Relaxed structures: MgSn3Cd2O6

In MgSn3Cd2O6 at 3 GPa, every Sn atom was replaced by Cu, Ge or Pb. Each began in the structure of MgSn3Cd2O6, and the atoms and the lattice relaxed at 3 GPa within its symmetry.

MgSn3Cd2O6 (P4mm), at 3 GPa, relaxed in rev-vdW-DF2 (VASP):
{"group": "P4mm", "cell": {"a": 3.964, "c": 11.68}, "sites": [["Cd", "1a", 0, 0, 0.0904], ["Cd", "1b", 0.5, 0.5, 0.5536], ["Mg", "1a", 0, 0, 0.4122], ["O", "2c", 0, 0.5, 0.0123], ["O", "2c", 0, 0.5, 0.3671], ["O", "2c", 0, 0.5, 0.633], ["Sn", "1a", 0, 0, 0.7267], ["Sn", "1b", 0.5, 0.5, 0.2703], ["Sn", "1b", 0.5, 0.5, 0.9221]]}

MgCu3Cd2O6 (P4mm), at 3 GPa, relaxed in rev-vdW-DF2 (VASP):
{"group": "P4mm", "cell": {"a": 3.896, "c": 9.595}, "sites": [["Cd", "1a", 0, 0, 0.0882], ["Cd", "1b", 0.5, 0.5, 0.5744], ["Cu", "1a", 0, 0, 0.7152], ["Cu", "1b", 0.5, 0.5, 0.2985], ["Cu", "1b", 0.5, 0.5, 0.9459], ["Mg", "1a", 0, 0, 0.3918], ["O", "2c", 0, 0.5, 0.3328], ["O", "2c", 0, 0.5, 0.6783], ["O", "2c", 0, 0.5, 0.9819]]}

MgGe3Cd2O6 (P4mm), at 3 GPa, relaxed in rev-vdW-DF2 (VASP):
{"group": "P4mm", "cell": {"a": 3.872, "c": 10.988}, "sites": [["Cd", "1a", 0, 0, 0.0935], ["Cd", "1b", 0.5, 0.5, 0.558], ["Ge", "1a", 0, 0, 0.7325], ["Ge", "1b", 0.5, 0.5, 0.2696], ["Ge", "1b", 0.5, 0.5, 0.9232], ["Mg", "1a", 0, 0, 0.4066], ["O", "2c", 0, 0.5, 0.0045], ["O", "2c", 0, 0.5, 0.3568], ["O", "2c", 0, 0.5, 0.6471]]}

MgPb3Cd2O6 (P4mm), at 3 GPa, relaxed in rev-vdW-DF2 (VASP):
{"group": "P4mm", "cell": {"a": 4.073, "c": 11.431}, "sites": [["Cd", "1a", 0, 0, 0.0904], ["Cd", "1b", 0.5, 0.5, 0.5508], ["Mg", "1a", 0, 0, 0.4076], ["O", "2c", 0, 0.5, 0.0245], ["O", "2c", 0, 0.5, 0.3675], ["O", "2c", 0, 0.5, 0.6292], ["Pb", "1a", 0, 0, 0.7288], ["Pb", "1b", 0.5, 0.5, 0.259], ["Pb", "1b", 0.5, 0.5, 0.9211]]}
